Relaxed structures: Pb2ZrSnO6

Hydrostatic pressure was applied to Pb2ZrSnO6. The atoms and the lattice relaxed at each pressure.

Pb2ZrSnO6 (I4/m), at 4 GPa, relaxed in PBEsol (VASP):
{"group": "I4/m", "cell": {"a": 5.698, "c": 8.247}, "sites": [["O", "4e", 0, 0, 0.249], ["O", "8h", 0.1961, 0.6988, 0], ["Pb", "4d", 0, 0.5, 0.25], ["Sn", "2a", 0, 0, 0], ["Zr", "2b", 0, 0, 0.5]]}

Pb2ZrSnO6 (I4/m), at 8 GPa, relaxed in PBEsol (VASP):
{"group": "I4/m", "cell": {"a": 5.651, "c": 8.206}, "sites": [["O", "4e", 0, 0, 0.2489], ["O", "8h", 0.1943, 0.6972, 0], ["Pb", "4d", 0, 0.5, 0.25], ["Sn", "2a", 0, 0, 0], ["Zr", "2b", 0, 0, 0.5]]}

Pb2ZrSnO6 (I4/m), at 16 GPa, relaxed in PBEsol (VASP):
{"group": "I4/m", "cell": {"a": 5.57, "c": 8.135}, "sites": [["O", "4e", 0, 0, 0.2488], ["O", "8h", 0.191, 0.6942, 0], ["Pb", "4d", 0, 0.5, 0.25], ["Sn", "2a", 0, 0, 0], ["Zr", "2b", 0, 0, 0.5]]}
